Crystal record: BiSeI (P21/m)

The starting structure is a calculated one from the Open Quantum Materials Database.

Method
We optimised the atoms and lattice with plane-wave HSE06+D3 in VASP, keeping the symmetry. For comparison we relaxed it with r2SCAN+D3(BJ) (our DFT code) and the machine-learned potential PET-OMat-S+D3(BJ).

Computing times, on virtual CPUs of a shared AMD EPYC server
Method | k-points | One run
HSE06+D3 (VASP) | 2×4×3 | not given
r2SCAN+D3(BJ) (our DFT code) | 3×6×4 | 36 s on 1 CPU
LAK (VASP) | 3×6×4 | not given
TASK (VASP) | 3×6×4 | not given
HSE12 (VASP) | 2×4×3 | not given
PET-OMat-S+D3(BJ) | n/a | under 1 s on 1 CPU
One run is the wall time to compute the 6-atom cell from scratch, at fixed geometry with those k-points, plus any analysis of its bands, orbitals and charges, which differs between methods. Semilocal runs correct the energies, forces and stresses of HSE06+D3 (VASP) and HSE12 (VASP) for a coarse k-mesh, and a single run's time leaves them out.

Spin-orbit coupling is left out of the properties listed below, though the crystal holds Bi and I. The formation energy's elemental references include the I2 molecule. HSE06+D3 (VASP): In tests on layered crystals, this functional mostly had a layer's own lattice within 1%, but put the layers 2 to 3% too far apart. The HSE06+D3 k-mesh is coarse, which can put its gap about 0.05 eV off.

Structure
The crystal is monoclinic, P21/m (No. 11), with a = 6.931 Å, b = 4.231 Å, c = 7.532 Å, β = 92.7°. Its sites are Se 2e (0.235, 3/4, 0.081); I 2e (0.275, 1/4, 0.604); Bi 2e (0.013, 1/4, 0.221).

Properties
Property | Method and value
Band gap (eV) | HSE06+D3 gives 1.92, r2SCAN+D3(BJ) gives 1.61
Formation energy (eV/atom) | r2SCAN+D3(BJ) gives −0.608, PET-OMat-S+D3(BJ) gives −0.570
Volume per atom (Å³) | HSE06+D3 gives 36.77, r2SCAN+D3(BJ) gives 36.06, PET-OMat-S+D3(BJ) gives 34.56
Bulk modulus (GPa) | PET-OMat-S+D3(BJ) gives 17
Harmonic-mean electron mass (m_e) | HSE06+D3 gives 0.258, r2SCAN+D3(BJ) gives 0.256
Harmonic-mean hole mass (m_e) | HSE06+D3 gives 1.43, r2SCAN+D3(BJ) gives 2.36

In HSE06+D3 the gap is indirect. rVV10 in our DFT code disagrees on the band gap, giving 1.05 eV.

Experiment
A sample of this composition has been made, with a cell that fits Pnma (Rovira et al., 2025).

Stability
At 0 K, rVV10 in our DFT code finds no imaginary vibration at the zone centre.